Relaxed structures: Ir2AgPt3Ni2Al8

In Ir2AgPt3Ni2Al8, every Pt atom was replaced by Co or Rh. Each began in the structure of Ir2AgPt3Ni2Al8, and the atoms and the lattice relaxed within its symmetry.

Ir2AgRh3Ni2Al8 (Amm2), relaxed in PBEsol (VASP):
{"group": "Amm2", "cell": {"a": 5.899, "b": 5.911, "c": 12.131}, "sites": [["Ag", "2a", 0, 0, 0.9989], ["Al", "8f", 0.2529, 0.2446, 0.6246], ["Al", "8f", 0.2539, 0.2436, 0.3756], ["Ir", "2a", 0, 0, 0.2494], ["Ir", "2b", 0.5, 0, 0.753], ["Ni", "2a", 0, 0, 0.4998], ["Ni", "2b", 0.5, 0, 0.9993], ["Rh", "2a", 0, 0, 0.7505], ["Rh", "2b", 0.5, 0, 0.2476], ["Rh", "2b", 0.5, 0, 0.5007]]}

Ir2Co3AgNi2Al8 (Amm2), held on the lattice of Ir2AgPt3Ni2Al8, spin-polarized, relaxed in r2SCAN (VASP):
{"group": "Amm2", "cell": {"a": 5.885, "b": 5.874, "c": 12.722}, "sites": [["Ag", "2a", 0, 0, 0.0029], ["Al", "8f", 0.2557, 0.2414, 0.3711], ["Al", "8f", 0.2598, 0.2365, 0.6288], ["Co", "2a", 0, 0, 0.246], ["Co", "2b", 0.5, 0, 0.4984], ["Co", "2b", 0.5, 0, 0.7559], ["Ir", "2a", 0, 0, 0.7533], ["Ir", "2b", 0.5, 0, 0.2453], ["Ni", "2a", 0, 0, 0.499], ["Ni", "2b", 0.5, 0, 0.9997]]}

Ir2Co3AgNi2Al8 (Amm2), held on the lattice of Ir2AgPt3Ni2Al8, spin-polarized, relaxed in PBEsol (VASP):
{"group": "Amm2", "cell": {"a": 5.872, "b": 5.853, "c": 12.738}, "sites": [["Ag", "2a", 0, 0, 0.004], ["Al", "8f", 0.2569, 0.2401, 0.3721], ["Al", "8f", 0.2591, 0.2357, 0.6279], ["Co", "2a", 0, 0, 0.2443], ["Co", "2b", 0.5, 0, 0.4991], ["Co", "2b", 0.5, 0, 0.7546], ["Ir", "2a", 0, 0, 0.7558], ["Ir", "2b", 0.5, 0, 0.2449], ["Ni", "2a", 0, 0, 0.4979], ["Ni", "2b", 0.5, 0, 0.9992]]}
